Relaxed structures: Al3Ni2

In Al3Ni2, one Ni atom in 18 was replaced by Fe, Co or Cu. All runs used one cell of 45 atoms, in which the atoms and the lattice relaxed.

Al3Ni2 (P-3m1), relaxed in r2SCAN+rVV10:
{"group": "P-3m1", "cell": {"a": 3.998, "c": 4.856}, "sites": [["Al", "1a", 0, 0, 0], ["Al", "2d", "1/3", "2/3", 0.6482], ["Ni", "2d", "1/3", "2/3", 0.146]]}

Fe substituting for Ni in Al3Ni2 (P-3m1), 1 in 18, relaxed in r2SCAN:
{"group": "R3m", "cell": {"a": 12.012, "c": 14.619}, "sites": [["Al", "3a", 0, 0, 0.2272], ["Al", "3a", 0, 0, 0.5618], ["Al", "3a", 0, 0, 0.897], ["Al", "9b", 0.1091, 0.2181, 0.994], ["Al", "9b", 0.111, 0.5555, 0.9942], ["Al", "9b", 0.1111, 0.2222, 0.6603], ["Al", "9b", 0.2206, 0.1103, 0.1079], ["Al", "9b", 0.2218, 0.1109, 0.7787], ["Al", "9b", 0.222, 0.4441, 0.1117], ["Al", "18c", 0.0008, 0.3341, 0.8952], ["Fe", "3a", 0, 0, 0.0628], ["Ni", "3a", 0, 0, 0.395], ["Ni", "3a", 0, 0, 0.7304], ["Ni", "9b", 0.1089, 0.5544, 0.4923], ["Ni", "9b", 0.1103, 0.5551, 0.8273], ["Ni", "9b", 0.1111, 0.2222, 0.4935], ["Ni", "18c", 0.0002, 0.3342, 0.0624]]}

Fe substituting for Ni in Al3Ni2 (P-3m1), 1 in 18, relaxed in PBEsol:
{"group": "R3m", "cell": {"a": 12.001, "c": 14.61}, "sites": [["Al", "3a", 0, 0, 0.2287], ["Al", "3a", 0, 0, 0.5638], ["Al", "3a", 0, 0, 0.8941], ["Al", "9b", 0.1091, 0.2182, 0.6604], ["Al", "9b", 0.111, 0.5555, 0.6607], ["Al", "9b", 0.1111, 0.5555, 0.9934], ["Al", "9b", 0.2207, 0.1103, 0.7746], ["Al", "9b", 0.2218, 0.1109, 0.4454], ["Al", "9b", 0.2221, 0.4441, 0.7784], ["Al", "18c", 0.0009, 0.334, 0.5621], ["Fe", "3a", 0, 0, 0.7296], ["Ni", "3a", 0, 0, 0.0619], ["Ni", "3a", 0, 0, 0.3972], ["Ni", "9b", 0.1089, 0.5545, 0.1588], ["Ni", "9b", 0.1104, 0.5552, 0.4937], ["Ni", "9b", 0.1111, 0.2222, 0.16], ["Ni", "18c", 0.0002, 0.3342, 0.7293]]}

Fe substituting for Ni in Al3Ni2 (P-3m1), 1 in 18, relaxed in r2SCAN+rVV10:
{"group": "R3m", "cell": {"a": 11.988, "c": 14.595}, "sites": [["Al", "3a", 0, 0, 0.2273], ["Al", "3a", 0, 0, 0.5619], ["Al", "3a", 0, 0, 0.897], ["Al", "9b", 0.1091, 0.2182, 0.9939], ["Al", "9b", 0.1111, 0.5555, 0.9942], ["Al", "9b", 0.1111, 0.2222, 0.6603], ["Al", "9b", 0.2207, 0.1103, 0.1079], ["Al", "9b", 0.2218, 0.1109, 0.7787], ["Al", "9b", 0.2221, 0.4441, 0.1117], ["Al", "18c", 0.0008, 0.3341, 0.8952], ["Fe", "3a", 0, 0, 0.0629], ["Ni", "3a", 0, 0, 0.3951], ["Ni", "3a", 0, 0, 0.7304], ["Ni", "9b", 0.1089, 0.5544, 0.4923], ["Ni", "9b", 0.1103, 0.5551, 0.8273], ["Ni", "9b", 0.1111, 0.2222, 0.4935], ["Ni", "18c", 0.0002, 0.3342, 0.0625]]}

Fe substituting for Ni in Al3Ni2 (P-3m1), 1 in 18, relaxed in HSE06:
{"group": "R3m", "cell": {"a": 11.998, "c": 14.63}, "sites": [["Al", "3a", 0, 0, 0.2259], ["Al", "3a", 0, 0, 0.5618], ["Al", "3a", 0, 0, 0.8974], ["Al", "9b", 0.1086, 0.2172, 0.9944], ["Al", "9b", 0.111, 0.222, 0.3277], ["Al", "9b", 0.111, 0.5555, 0.3271], ["Al", "9b", 0.2195, 0.1097, 0.107], ["Al", "9b", 0.2217, 0.1108, 0.7787], ["Al", "9b", 0.2219, 0.4438, 0.1121], ["Al", "18c", 0.0012, 0.3344, 0.8952], ["Fe", "3a", 0, 0, 0.0622], ["Ni", "3a", 0, 0, 0.3951], ["Ni", "3a", 0, 0, 0.7311], ["Ni", "9b", 0.1082, 0.5541, 0.4921], ["Ni", "9b", 0.1101, 0.555, 0.8273], ["Ni", "9b", 0.1111, 0.2221, 0.4935], ["Ni", "18c", 0.0002, 0.3344, 0.0627]]}

Co substituting for Ni in Al3Ni2 (P-3m1), 1 in 18, relaxed in r2SCAN:
{"group": "R3m", "cell": {"a": 12.009, "c": 14.602}, "sites": [["Al", "3a", 0, 0, 0.2284], ["Al", "3a", 0, 0, 0.5631], ["Al", "3a", 0, 0, 0.8939], ["Al", "9b", 0.1095, 0.2191, 0.6608], ["Al", "9b", 0.111, 0.5555, 0.9938], ["Al", "9b", 0.1111, 0.2222, 0.9941], ["Al", "9b", 0.2205, 0.1103, 0.7754], ["Al", "9b", 0.2219, 0.111, 0.4451], ["Al", "9b", 0.2221, 0.4441, 0.778], ["Al", "18c", 0.0008, 0.3337, 0.5618], ["Co", "3a", 0, 0, 0.7291], ["Ni", "3a", 0, 0, 0.062], ["Ni", "3a", 0, 0, 0.3965], ["Ni", "9b", 0.1097, 0.5549, 0.1594], ["Ni", "9b", 0.1105, 0.5553, 0.4937], ["Ni", "9b", 0.1111, 0.2222, 0.16], ["Ni", "18c", 0.0001, 0.3338, 0.7292]]}

Co substituting for Ni in Al3Ni2 (P-3m1), 1 in 18, relaxed in PBEsol:
{"group": "R3m", "cell": {"a": 11.999, "c": 14.595}, "sites": [["Al", "3a", 0, 0, 0.2286], ["Al", "3a", 0, 0, 0.5632], ["Al", "3a", 0, 0, 0.8941], ["Al", "9b", 0.1096, 0.2191, 0.6606], ["Al", "9b", 0.111, 0.5555, 0.9936], ["Al", "9b", 0.1111, 0.2222, 0.9939], ["Al", "9b", 0.2206, 0.1103, 0.7754], ["Al", "9b", 0.2219, 0.111, 0.4451], ["Al", "9b", 0.2221, 0.4442, 0.778], ["Al", "18c", 0.0008, 0.3337, 0.5621], ["Co", "3a", 0, 0, 0.7292], ["Ni", "3a", 0, 0, 0.0622], ["Ni", "3a", 0, 0, 0.3966], ["Ni", "9b", 0.1097, 0.5549, 0.1592], ["Ni", "9b", 0.1105, 0.5553, 0.4935], ["Ni", "9b", 0.1111, 0.5556, 0.8265], ["Ni", "18c", 0.0001, 0.3338, 0.7294]]}

Co substituting for Ni in Al3Ni2 (P-3m1), 1 in 18, relaxed in r2SCAN+rVV10:
{"group": "R3m", "cell": {"a": 11.985, "c": 14.579}, "sites": [["Al", "3a", 0, 0, 0.2285], ["Al", "3a", 0, 0, 0.5631], ["Al", "3a", 0, 0, 0.894], ["Al", "9b", 0.1096, 0.2192, 0.6608], ["Al", "9b", 0.111, 0.5555, 0.9937], ["Al", "9b", 0.1111, 0.2222, 0.994], ["Al", "9b", 0.2206, 0.1103, 0.7754], ["Al", "9b", 0.2219, 0.111, 0.4451], ["Al", "9b", 0.2221, 0.4442, 0.778], ["Al", "18c", 0.0008, 0.3337, 0.5619], ["Co", "3a", 0, 0, 0.7292], ["Ni", "3a", 0, 0, 0.0621], ["Ni", "3a", 0, 0, 0.3965], ["Ni", "9b", 0.1097, 0.5549, 0.1594], ["Ni", "9b", 0.1105, 0.5553, 0.4937], ["Ni", "9b", 0.1111, 0.2222, 0.16], ["Ni", "18c", 0.0001, 0.3338, 0.7292]]}

Co substituting for Ni in Al3Ni2 (P-3m1), 1 in 18, relaxed in HSE06:
{"group": "R3m", "cell": {"a": 11.996, "c": 14.614}, "sites": [["Al", "3a", 0, 0, 0.2265], ["Al", "3a", 0, 0, 0.5617], ["Al", "3a", 0, 0, 0.8966], ["Al", "9b", 0.1092, 0.2184, 0.9944], ["Al", "9b", 0.1109, 0.5554, 0.3273], ["Al", "9b", 0.111, 0.222, 0.3276], ["Al", "9b", 0.2199, 0.11, 0.1082], ["Al", "9b", 0.2218, 0.1109, 0.7785], ["Al", "9b", 0.222, 0.444, 0.1115], ["Al", "18c", 0.0011, 0.3339, 0.8951], ["Co", "3a", 0, 0, 0.0624], ["Ni", "3a", 0, 0, 0.3955], ["Ni", "3a", 0, 0, 0.7303], ["Ni", "9b", 0.1094, 0.5547, 0.4926], ["Ni", "9b", 0.1106, 0.5553, 0.8269], ["Ni", "9b", 0.1111, 0.2221, 0.4932], ["Ni", "18c", 0, 0.3339, 0.0627]]}

Cu substituting for Ni in Al3Ni2 (P-3m1), 1 in 18, relaxed in r2SCAN:
{"group": "R3m", "cell": {"a": 12.042, "c": 14.59}, "sites": [["Al", "3a", 0, 0, 0.2303], ["Al", "3a", 0, 0, 0.5615], ["Al", "3a", 0, 0, 0.8929], ["Al", "9b", 0.1058, 0.5529, 0.6597], ["Al", "9b", 0.1109, 0.5554, 0.9937], ["Al", "9b", 0.111, 0.222, 0.6607], ["Al", "9b", 0.2205, 0.441, 0.7814], ["Al", "9b", 0.2218, 0.1109, 0.4445], ["Al", "9b", 0.2221, 0.4441, 0.4438], ["Al", "18c", 0.0003, 0.3321, 0.5613], ["Cu", "3a", 0, 0, 0.0623], ["Ni", "3a", 0, 0, 0.3962], ["Ni", "3a", 0, 0, 0.7283], ["Ni", "9b", 0.1103, 0.2207, 0.8268], ["Ni", "9b", 0.1106, 0.2212, 0.1589], ["Ni", "9b", 0.1111, 0.2222, 0.493], ["Ni", "18c", 0.0002, 0.3335, 0.7289]]}

Cu substituting for Ni in Al3Ni2 (P-3m1), 1 in 18, relaxed in PBEsol:
{"group": "R3m", "cell": {"a": 12.03, "c": 14.585}, "sites": [["Al", "3a", 0, 0, 0.2306], ["Al", "3a", 0, 0, 0.5618], ["Al", "3a", 0, 0, 0.8933], ["Al", "9b", 0.106, 0.553, 0.6595], ["Al", "9b", 0.1108, 0.5554, 0.9935], ["Al", "9b", 0.111, 0.222, 0.6605], ["Al", "9b", 0.2205, 0.441, 0.7813], ["Al", "9b", 0.2219, 0.1109, 0.4445], ["Al", "9b", 0.2221, 0.4441, 0.4437], ["Al", "18c", 0.0003, 0.3321, 0.5615], ["Cu", "3a", 0, 0, 0.0626], ["Ni", "3a", 0, 0, 0.3964], ["Ni", "3a", 0, 0, 0.7285], ["Ni", "9b", 0.1103, 0.2206, 0.8266], ["Ni", "9b", 0.1106, 0.2212, 0.1587], ["Ni", "9b", 0.1111, 0.2222, 0.4928], ["Ni", "18c", 0.0002, 0.3335, 0.729]]}

Cu substituting for Ni in Al3Ni2 (P-3m1), 1 in 18, relaxed in r2SCAN+rVV10:
{"group": "R3m", "cell": {"a": 12.017, "c": 14.569}, "sites": [["Al", "3a", 0, 0, 0.2304], ["Al", "3a", 0, 0, 0.5616], ["Al", "3a", 0, 0, 0.893], ["Al", "9b", 0.1059, 0.553, 0.6596], ["Al", "9b", 0.1109, 0.5554, 0.9937], ["Al", "9b", 0.111, 0.222, 0.6607], ["Al", "9b", 0.2205, 0.441, 0.7814], ["Al", "9b", 0.2218, 0.1109, 0.4445], ["Al", "9b", 0.2221, 0.4441, 0.4438], ["Al", "18c", 0.0003, 0.3321, 0.5614], ["Cu", "3a", 0, 0, 0.0623], ["Ni", "3a", 0, 0, 0.3962], ["Ni", "3a", 0, 0, 0.7283], ["Ni", "9b", 0.1103, 0.2207, 0.8268], ["Ni", "9b", 0.1106, 0.2212, 0.1589], ["Ni", "9b", 0.1111, 0.2222, 0.493], ["Ni", "18c", 0.0002, 0.3335, 0.7289]]}

Cu substituting for Ni in Al3Ni2 (P-3m1), 1 in 18, relaxed in HSE06:
{"group": "R3m", "cell": {"a": 12.037, "c": 14.605}, "sites": [["Al", "3a", 0, 0, 0.228], ["Al", "3a", 0, 0, 0.5591], ["Al", "3a", 0, 0, 0.8974], ["Al", "9b", 0.1052, 0.5526, 0.3263], ["Al", "9b", 0.1108, 0.5554, 0.6606], ["Al", "9b", 0.1109, 0.2219, 0.3276], ["Al", "9b", 0.2202, 0.4403, 0.4485], ["Al", "9b", 0.2217, 0.1108, 0.1112], ["Al", "9b", 0.222, 0.4441, 0.1104], ["Al", "18c", 0.0002, 0.3318, 0.2278], ["Cu", "3a", 0, 0, 0.7293], ["Ni", "3a", 0, 0, 0.0631], ["Ni", "3a", 0, 0, 0.395], ["Ni", "9b", 0.1102, 0.2205, 0.4932], ["Ni", "9b", 0.1105, 0.2209, 0.8252], ["Ni", "9b", 0.1111, 0.5555, 0.8261], ["Ni", "18c", 0, 0.3332, 0.729]]}
